Relaxed structures: Ce2IrGe

In Ce2IrGe, every Ir atom was replaced by Co, Ni, Rh or Pd. Each began in the structure of Ce2IrGe, and the atoms and the lattice relaxed within its symmetry.

Ce2CoGe (P21/m), held on the lattice of Ce2IrGe, spin-polarized, relaxed in PBEsol (VASP):
{"group": "P2_1/m", "cell": {"a": 5.815, "b": 4.057, "c": 8.106, "beta": 109.32}, "sites": [["Ce", "2e", 0.1793, 0.75, 0.401], ["Ce", "2e", 0.272, 0.25, 0.0518], ["Co", "2e", 0.1366, 0.75, 0.7926], ["Ge", "2e", 0.3593, 0.25, 0.7069]]}
